Relaxed structures: TaNb5As2P4

In TaNb5As2P4, one Ta atom in 4 was replaced by Ti, Zr or W. All runs used one cell of 48 atoms, in which the atoms and the lattice relaxed.

TaNb5As2P4 (P1), relaxed in HSE06:
48
Lattice="0 6.7018 0.0008 -6.7115 -3.3509 -0.0003 1.6775 -1.6733 17.265" pbc="T T T"
As -5.034 0 1.92
As -1.678 0 1.92
As -5.034 3.351 1.92
As -1.678 3.351 1.92
Nb -3.356 -1.675 2.945
Nb -3.356 1.676 2.945
Nb 0 1.676 2.945
Nb 0 5.027 2.946
P -5.034 -1.675 4.826
P -5.034 1.676 4.826
P -1.678 1.676 4.826
P -1.678 5.027 4.826
Ta -3.356 0 5.759
Ta 0 0 5.759
Ta -3.356 3.351 5.76
Ta 0 3.351 5.76
P -3.356 -1.675 7.656
P -3.356 1.676 7.656
P -0.001 1.676 7.656
P -0.001 5.027 7.657
Nb -5.035 -3.351 8.574
Nb -5.035 0 8.575
Nb -1.68 0 8.575
Nb -1.68 3.351 8.575
As -3.356 0.002 10.562
As -0.001 0.002 10.562
As -3.356 3.353 10.563
As 0 3.353 10.563
Nb -5.035 -1.673 11.577
Nb -1.679 -1.673 11.577
Nb -5.035 1.677 11.578
Nb -1.679 1.677 11.578
P -5.034 -3.349 13.462
P -5.034 0.002 13.462
P -1.678 0.002 13.462
P -1.678 3.353 13.463
Nb -3.355 -1.674 14.389
Nb 0.001 -1.674 14.389
Nb -3.355 1.677 14.389
Nb 0.001 1.677 14.389
P -5.033 -1.673 16.281
P -1.677 -1.673 16.281
P -5.033 1.678 16.281
P -1.677 1.678 16.281
Nb -3.355 -3.348 17.198
Nb -3.355 0.003 17.198
Nb 0.001 0.003 17.198
Nb 0.001 3.354 17.199

Ti substituting for Ta in TaNb5As2P4 (P1), 1 in 4, relaxed in r2SCAN:
48
Lattice="-0.0003 6.7483 -0.0015 -6.7544 -3.3738 -0.0026 1.6972 -1.6909 17.3247" pbc="T T T"
As -5.063 -0.001 1.934
As -1.682 -0.001 1.939
As -5.066 3.373 1.937
As -1.685 3.373 1.935
Nb -3.375 -1.687 2.964
Nb -3.375 1.687 2.964
Nb 0.002 1.691 2.967
Nb 0.002 5.057 2.966
P -5.062 -1.7 4.852
P -5.062 1.698 4.851
P -1.687 1.674 4.853
P -1.687 5.073 4.852
Ta -3.38 -0.001 5.767
Ti 0 -0.001 5.769
Ta -3.373 3.373 5.766
Ta 0.001 3.373 5.772
P 0.004 1.681 7.644
P 0.004 5.064 7.644
P -3.373 -1.689 7.666
P -3.373 1.685 7.665
Nb -5.056 -3.375 8.591
Nb -5.065 -0.001 8.586
Nb -1.689 -0.001 8.592
Nb -1.68 3.373 8.587
As -3.373 -0.003 10.588
As 0.005 -0.003 10.589
As -3.372 3.371 10.587
As 0.005 3.371 10.59
Nb -5.062 -1.69 11.62
Nb -1.685 -1.689 11.622
Nb -5.062 1.685 11.62
Nb -1.685 1.684 11.622
P -5.059 -3.377 13.507
P -5.059 -0.003 13.506
P -1.682 -0.003 13.508
P -1.681 3.371 13.507
Nb -3.37 -1.689 14.436
Nb 0.007 -1.689 14.438
Nb -3.37 1.685 14.435
Nb 0.007 1.685 14.437
P -5.058 -1.69 16.344
P -1.681 -1.691 16.346
P -5.058 1.683 16.343
P -1.681 1.684 16.345
Nb -3.37 -3.379 17.259
Nb -3.371 -0.004 17.258
Nb 0.006 -0.005 17.259
Nb 0.006 3.37 17.259

Ti substituting for Ta in TaNb5As2P4 (P1), 1 in 4, relaxed in PBEsol:
48
Lattice="-0.0001 6.7046 -0.0024 -6.7167 -3.3522 -0.0021 1.6876 -1.6823 17.1043" pbc="T T T"
As -5.034 -0.001 1.911
As -1.673 -0.001 1.915
As -5.036 3.351 1.913
As -1.675 3.351 1.912
Nb -3.356 -1.676 2.923
Nb -3.355 1.676 2.922
Nb 0.003 1.679 2.923
Nb 0.003 5.026 2.922
P -5.038 -1.696 4.793
P -5.038 1.692 4.791
P -1.672 1.656 4.793
P -1.672 5.045 4.792
Ta -3.365 -0.003 5.69
Ti 0.001 -0.002 5.692
Ta -3.349 3.351 5.689
Ta 0.001 3.35 5.692
P 0.005 5.034 7.549
P -3.354 -1.679 7.577
P -3.354 1.674 7.575
P 0.004 1.665 7.551
Nb -5.029 -3.354 8.481
Nb -5.038 -0.002 8.474
Nb -1.678 -0.002 8.482
Nb -1.668 3.35 8.475
As -3.355 -0.005 10.455
As 0.005 -0.005 10.458
As -3.353 3.347 10.454
As 0.005 3.347 10.458
Nb -5.034 -1.681 11.469
Nb -1.676 -1.68 11.471
Nb -5.034 1.672 11.468
Nb -1.676 1.671 11.47
P -5.031 -3.357 13.341
P -5.031 -0.004 13.34
P -1.673 -0.005 13.342
P -1.672 3.348 13.34
Nb -3.352 -1.68 14.249
Nb -3.352 1.672 14.248
Nb 0.007 1.672 14.25
Nb 0.007 -1.68 14.251
P -5.03 -1.682 16.139
P -1.672 -1.682 16.14
P -5.03 1.67 16.138
P -1.672 1.67 16.139
Nb -3.352 -3.359 17.035
Nb -3.352 -0.007 17.034
Nb 0.006 -0.007 17.035
Nb 0.006 3.346 17.034

Ti substituting for Ta in TaNb5As2P4 (P1), 1 in 4, relaxed in HSE06:
48
Lattice="0 6.6985 -0.0015 -6.7068 -3.3493 -0.0002 1.679 -1.6784 17.2691" pbc="T T T"
As -5.031 -0.001 1.931
As -1.675 -0.001 1.934
As -5.033 3.348 1.933
As -1.676 3.348 1.932
Nb 0 5.022 2.949
Nb -3.353 -1.674 2.951
Nb -3.354 1.675 2.951
Nb -0.001 1.678 2.95
P -5.033 -1.694 4.836
P -5.034 1.69 4.835
P -1.675 1.655 4.835
P -1.675 5.04 4.835
Ta -3.36 -0.004 5.755
Ti -0.001 -0.004 5.756
Ta -3.349 3.346 5.754
Ta -0.001 3.346 5.757
P -3.352 -1.676 7.648
P -3.352 1.671 7.648
P 0.001 1.665 7.621
P 0.001 5.028 7.62
Nb -5.023 -3.352 8.569
Nb -5.035 -0.003 8.566
Nb -1.681 -0.002 8.568
Nb -1.671 3.347 8.566
As -3.353 -0.002 10.556
As 0.002 -0.002 10.555
As -3.35 3.347 10.554
As 0.001 3.347 10.556
Nb -5.029 -1.677 11.579
Nb -1.676 -1.676 11.579
Nb -5.029 1.673 11.578
Nb -1.676 1.672 11.579
P -5.027 -3.351 13.461
P -5.028 -0.001 13.461
P -1.674 -0.002 13.462
P -1.674 3.348 13.461
Nb -3.35 -1.676 14.39
Nb 0.004 -1.676 14.39
Nb -3.349 1.673 14.388
Nb 0.004 1.673 14.389
P -5.027 -1.678 16.293
P -1.673 -1.679 16.294
P -5.027 1.67 16.292
P -1.673 1.671 16.293
Nb -3.35 -3.353 17.215
Nb -3.35 -0.003 17.214
Nb 0.004 -0.004 17.214
Nb 0.003 3.346 17.213

Zr substituting for Ta in TaNb5As2P4 (P1), 1 in 4, relaxed in r2SCAN:
48
Lattice="-0.0005 6.7681 -0.0009 -6.7664 -3.3836 -0.003 1.7006 -1.6945 17.3772" pbc="T T T"
As -5.071 0 1.913
As -1.678 -0.001 1.932
As -5.083 3.384 1.93
As -1.69 3.384 1.915
Nb -3.381 -1.692 2.941
Nb -3.381 1.692 2.94
Nb 0.002 1.708 2.949
Nb 0.002 5.06 2.948
P -5.042 -1.657 4.834
P -5.042 1.657 4.834
P -1.719 1.727 4.836
P -1.72 5.041 4.835
Ta -3.364 0 5.781
Zr 0.001 -0.001 5.792
Ta -3.4 3.384 5.78
Ta 0.001 3.383 5.803
P -3.379 -1.693 7.693
P -3.379 1.691 7.693
P 0.004 1.726 7.732
P 0.004 5.04 7.731
Nb -5.059 -3.385 8.639
Nb -5.061 0 8.641
Nb -1.698 -0.001 8.641
Nb -1.697 3.383 8.643
As -3.375 -0.002 10.641
As 0.005 -0.002 10.637
As -3.381 3.383 10.641
As 0.005 3.382 10.644
Nb -5.072 -1.693 11.669
Nb -1.687 -1.694 11.671
Nb -5.072 1.69 11.669
Nb -1.688 1.691 11.671
P -5.067 -3.385 13.553
P -5.067 -0.001 13.553
P -1.683 -0.002 13.554
P -1.684 3.382 13.554
Nb -3.375 -1.693 14.48
Nb 0.008 -1.693 14.482
Nb -3.375 1.691 14.479
Nb 0.008 1.69 14.482
P -5.066 -1.694 16.387
P -1.683 -1.694 16.388
P -5.067 1.69 16.386
P -1.683 1.69 16.388
Nb -3.375 -3.389 17.297
Nb -3.376 -0.001 17.297
Nb 0.007 -0.005 17.299
Nb 0.007 3.383 17.298

Zr substituting for Ta in TaNb5As2P4 (P1), 1 in 4, relaxed in PBEsol:
48
Lattice="-0.0002 6.7261 -0.0024 -6.7261 -3.3628 -0.0021 1.6902 -1.6879 17.1549" pbc="T T T"
As -5.039 -0.001 1.889
As -1.666 -0.001 1.908
As -5.052 3.362 1.905
As -1.679 3.362 1.89
Nb -3.36 -1.681 2.899
Nb -3.36 1.682 2.898
Nb 0.003 1.699 2.906
Nb 0.003 5.028 2.905
P -5.015 -1.649 4.774
P -5.015 1.646 4.772
P -1.704 1.713 4.775
P -1.704 5.009 4.773
Ta -3.343 -0.003 5.703
Zr 0.002 -0.002 5.713
Ta -3.38 3.362 5.702
Ta 0.001 3.361 5.724
P -3.359 -1.684 7.602
P -3.358 1.679 7.601
P 0.004 1.709 7.639
P 0.004 5.012 7.637
Nb -5.031 -3.365 8.528
Nb -5.03 -0.002 8.529
Nb -1.686 -0.002 8.53
Nb -1.687 3.361 8.53
As -3.356 -0.005 10.509
As 0.004 -0.005 10.505
As -3.362 3.358 10.508
As 0.004 3.358 10.509
Nb -5.042 -1.686 11.516
Nb -1.678 -1.687 11.518
Nb -5.042 1.676 11.515
Nb -1.678 1.677 11.517
P -5.038 -3.368 13.386
P -5.038 -0.005 13.385
P -1.674 -0.005 13.386
P -1.675 3.358 13.386
Nb -3.356 -1.685 14.292
Nb 0.007 -1.685 14.294
Nb -3.356 1.677 14.291
Nb 0.007 1.677 14.293
P -5.037 -1.688 16.18
P -1.674 -1.688 16.181
P -5.037 1.675 16.178
P -1.673 1.675 16.18
Nb -3.356 -3.372 17.071
Nb -3.357 -0.005 17.069
Nb 0.006 -0.009 17.071
Nb 0.006 3.358 17.07

Zr substituting for Ta in TaNb5As2P4 (P1), 1 in 4, relaxed in HSE06:
48
Lattice="0 6.717 -0.001 -6.7283 -3.3585 0.0006 1.6816 -1.6817 17.2975" pbc="T T T"
As -5.045 -0.001 1.911
As -1.672 0 1.926
As -5.057 3.358 1.926
As -1.683 3.357 1.912
Nb -3.364 -1.679 2.931
Nb -3.364 1.679 2.931
Nb -0.001 1.695 2.937
Nb 0 5.023 2.935
P -5.018 -1.649 4.811
P -5.019 1.647 4.811
P -1.71 1.709 4.811
P -1.71 5.006 4.811
Ta -3.347 -0.002 5.757
Zr 0 -0.002 5.767
Ta -3.381 3.356 5.756
Ta 0 3.357 5.776
P -3.364 -1.68 7.665
P -3.364 1.678 7.664
P 0 1.71 7.699
P 0 5.004 7.699
Nb -5.035 -3.36 8.603
Nb -5.037 -0.001 8.607
Nb -1.693 -0.001 8.602
Nb -1.692 3.358 8.606
As -3.361 -0.002 10.595
As 0 -0.002 10.587
As -3.367 3.357 10.594
As 0 3.357 10.593
Nb -5.047 -1.68 11.61
Nb -1.681 -1.681 11.609
Nb -5.048 1.677 11.609
Nb -1.682 1.678 11.61
P -5.047 -3.36 13.49
P -5.047 -0.001 13.49
P -1.683 -0.001 13.49
P -1.683 3.358 13.49
Nb -3.365 -1.68 14.414
Nb 0 -1.68 14.413
Nb -3.365 1.678 14.413
Nb 0.001 1.678 14.413
P -5.047 -1.682 16.314
P -1.682 -1.683 16.315
P -5.046 1.676 16.313
P -1.681 1.677 16.314
Nb -3.364 -3.363 17.231
Nb -3.365 0 17.231
Nb 0 -0.005 17.23
Nb -0.001 3.358 17.229

W substituting for Ta in TaNb5As2P4 (P1), 1 in 4, relaxed in r2SCAN:
48
Lattice="0.0004 6.7341 0.002 -6.7479 -3.3675 0.0001 1.684 -1.6783 17.3192" pbc="T T T"
As -5.064 0 1.947
As -1.695 0 1.939
As -5.058 3.367 1.94
As -1.688 3.367 1.948
Nb -3.376 -1.685 2.983
Nb -3.376 1.683 2.984
Nb -0.001 1.678 2.981
Nb -0.002 5.055 2.982
P -5.079 -1.703 4.867
P -5.079 1.705 4.867
P -1.672 1.665 4.867
P -1.672 5.073 4.868
Ta -3.396 0.001 5.789
W -0.001 0.002 5.787
Ta -3.352 3.368 5.788
Ta -0.001 3.368 5.769
P -3.377 -1.682 7.673
P -3.376 1.685 7.672
P -0.003 1.666 7.656
P -0.002 5.071 7.657
Nb -5.074 -3.367 8.575
Nb -5.068 0 8.572
Nb -1.678 0.001 8.575
Nb -1.684 3.366 8.574
As -3.378 0.005 10.576
As -0.003 0.005 10.583
As -3.374 3.372 10.576
As -0.002 3.372 10.575
Nb -5.062 -1.68 11.602
Nb -1.69 -1.677 11.602
Nb -5.063 1.688 11.604
Nb -1.69 1.686 11.603
P -5.062 -3.363 13.499
P -5.063 0.005 13.5
P -1.688 0.005 13.5
P -1.688 3.372 13.5
Nb -3.375 -1.68 14.434
Nb -0.002 -1.68 14.433
Nb -3.375 1.687 14.435
Nb -0.001 1.687 14.434
P -5.061 -1.678 16.337
P -1.687 -1.678 16.337
P -5.061 1.689 16.338
P -1.686 1.689 16.338
Nb -3.374 -3.361 17.256
Nb -3.373 0.005 17.257
Nb 0.001 0.006 17.256
Nb 0.001 3.372 17.258

W substituting for Ta in TaNb5As2P4 (P1), 1 in 4, relaxed in PBEsol:
48
Lattice="0.0002 6.6905 0.0005 -6.7091 -3.3455 0.0004 1.6755 -1.6713 17.1123" pbc="T T T"
As -5.036 -0.001 1.922
As -1.686 0 1.913
As -5.028 3.345 1.914
As -1.677 3.345 1.923
Nb -3.357 -1.673 2.941
Nb -3.357 1.673 2.942
Nb -0.002 1.665 2.939
Nb -0.002 5.025 2.94
P -5.048 -1.692 4.806
P -5.047 1.693 4.806
P -1.664 1.653 4.806
P -1.663 5.039 4.806
Ta -3.376 -0.002 5.715
W 0 0.001 5.711
Ta -3.334 3.347 5.714
Ta -0.001 3.345 5.695
P -3.356 -1.673 7.591
P -3.356 1.673 7.59
P -0.002 1.656 7.573
P 0 5.035 7.573
Nb -5.041 -3.346 8.474
Nb -5.039 -0.001 8.471
Nb -1.669 0 8.474
Nb -1.672 3.345 8.473
As -3.358 0.002 10.455
As -0.001 0.002 10.461
As -3.353 3.346 10.455
As -0.001 3.347 10.456
Nb -5.031 -1.672 11.464
Nb -1.679 -1.669 11.464
Nb -5.032 1.674 11.466
Nb -1.679 1.672 11.466
P -5.032 -3.344 13.343
P -5.032 0.001 13.344
P -1.677 0.001 13.344
P -1.679 3.347 13.343
Nb -3.355 -1.672 14.257
Nb -0.001 -1.672 14.256
Nb -3.356 1.673 14.256
Nb -0.001 1.674 14.256
P -5.032 -1.67 16.142
P -1.678 -1.67 16.142
P -5.032 1.675 16.143
P -1.677 1.675 16.142
Nb -3.354 -3.344 17.043
Nb -3.354 0.001 17.043
Nb 0.002 0.002 17.044
Nb 0.002 3.346 17.044
